Crystal record: Ni9Al2Ge (P-3m1)

The starting structure is that of Ni3Al (Pm-3m), with 1/3 of the Al replaced by Ge in one ordered arrangement.

PBEsol: plane-wave DFT (Quantum ESPRESSO), gave the structure
SevenNet-l3i5: machine-learned potential, relaxed for itself
r2SCAN: meta-GGA DFT (VASP), at the PBEsol geometry

Computing times, on virtual CPUs of a shared server
Method | k-points | One run
PBEsol (Quantum ESPRESSO) | 8×8×6 | 3.1 min on 16 CPUs
r2SCAN (VASP) | 8×8×6 | not given
SevenNet-l3i5 | n/a | 1.6 s on 1 CPU
One run is the wall time to compute the 12-atom cell from scratch, at fixed geometry with those k-points, plus any analysis of its bands, orbitals and charges, which differs between methods.

The density of states is a broadened average over interpolated bands, and can be 20% or more from the value at the Fermi level itself. The orbitals' densities at the program's own Fermi level add up to more than the PBEsol density of states. Two such values in three are over 10% too low, and some by half. The spins were started parallel, and another order may lie lower.

Property | PBEsol | SevenNet-l3i5 | r2SCAN
Formation energy (eV/atom) | −0.395 | −0.406 | n/a
Spin moment per atom (μB) | 0.12 | n/a | 0.18
Volume per atom (Å³) | 10.91 | 11.29 | n/a
Bulk modulus (GPa) | n/a | 197 | n/a
Density of states within 0.4 eV of E_F (states/eV per atom) | 0.79 | n/a | 0.62

It has no band gap in PBEsol, and the states at the Fermi level are mainly Ni d.

At 0 K, SevenNet-l3i5 finds no imaginary vibration in a supercell of 48 atoms.

The crystal is trigonal, P-3m1 (No. 164), with a = 4.979 Å, c = 6.097 Å. Its sites are Al 2d (2/3, 1/3, 0.338); Ni 3e (0, 1/2, 0), 6i (0.1665, 0.3330, 0.333); Ge 1a (0, 0, 0).